Relaxed structures: PtCu4Al2

The amount of Cd in PtCu4Al2 was varied, by putting it in place of one Cu atom (next to 3 Al, 6 Cu and 3 Pt) in cells of 28 and 7 atoms. In each cell the atoms and the lattice relaxed.

Cd substituting for Cu (next to 3 Al, 6 Cu and 3 Pt) in PtCu4Al2 (R3m), 6.25% Cd, relaxed in PBEsol (Quantum ESPRESSO):
{"group": "R3m", "cell": {"a": 5.416, "c": 44.186}, "sites": [["Al", "3a", 0, 0, 0.288], ["Al", "3a", 0, 0, 0.5654], ["Al", "9b", 0.0063, 0.5031, 0.2849], ["Al", "9b", 0.1672, 0.3345, 0.8996], ["Cd", "3a", 0, 0, 0.0017], ["Cu", "3a", 0, 0, 0.1427], ["Cu", "3a", 0, 0, 0.4333], ["Cu", "3a", 0, 0, 0.8544], ["Cu", "9b", 0.0015, 0.5007, 0.8539], ["Cu", "9b", 0.0034, 0.5017, 0.4324], ["Cu", "9b", 0.1672, 0.3344, 0.3336], ["Cu", "9b", 0.1677, 0.3354, 0.4765], ["Pt", "3a", 0, 0, 0.7166], ["Pt", "9b", 0.1688, 0.3375, 0.0517]]}

Cd substituting for Cu (next to 3 Al, 6 Cu and 3 Pt) in PtCu4Al2 (R3m), 25% Cd, relaxed in PBEsol (Quantum ESPRESSO):
7
Lattice="0 -1.3734 -2.3788 0 -2.7467 0 -15.5424 1.3734 0.7929" pbc="T T T"
Cu -8.626 -2.747 -1.586
Pt -2.68 -2.747 -1.586
Al -10.624 -1.373 -0.793
Cu -4.773 -1.373 -0.793
Al -13.028 0 0
Cu -6.684 0 0
Cd -0.213 0 0
